Crystal record: EuZn3 (Fm-3m)

EuZn3 was modelled from EuAu3 (I4/mmm) by replacing Au by Zn.

VASP relaxed the cell in PBEsol, with PBE PAW potentials (Zn, Eu), a 500 eV cutoff, Gaussian smearing of 0.1 eV. A copy was also relaxed with the machine-learned potential PET-OMat-S.

Computing times, on virtual CPUs of a shared server
Method | k-points | One run
PBEsol (VASP) | 11×11×11 | 3.5 min on 2 CPUs
PET-OMat-S | n/a | under 1 s on 1 CPU
One run is the wall time to compute the 4-atom cell from scratch, at fixed geometry with those k-points, plus any analysis of its bands, orbitals and charges, which differs between methods.

The density of states is a broadened average over interpolated bands, and can be 20% or more from the value at the Fermi level itself. The orbitals' densities at the program's own Fermi level add up to more than the PBEsol density of states. Two such values in three are over 10% too low, and some by half. PBEsol: Without U the 4f levels lie too near the Fermi level. The Fermi velocity is from interpolated bands, which at times puts it 10 to 20% too low. The spins were started parallel, and another order may lie lower.

Cubic, Fm-3m (No. 225), with a = 6.624 Å
Eu 4a (0, 0, 0)
Zn 8c (1/4, 1/4, 1/4), 4b (0, 0, 1/2)

Formation energy (eV/atom): PBEsol gives −0.220, PET-OMat-S gives −0.203
Spin moment per atom (μB): PBEsol gives 1.69
Volume per atom (Å³): PBEsol gives 18.16, PET-OMat-S gives 19.66
Bulk modulus (GPa): PET-OMat-S gives 48
Density of states at E_F (states/eV per atom): PBEsol gives 0.79
Mean Fermi velocity (10⁵ m/s): PBEsol gives 2.6

It has no band gap in PBEsol, and the states at the Fermi level are mainly Eu f.

At 0 K, PET-OMat-S finds no imaginary vibration in a supercell of 32 atoms.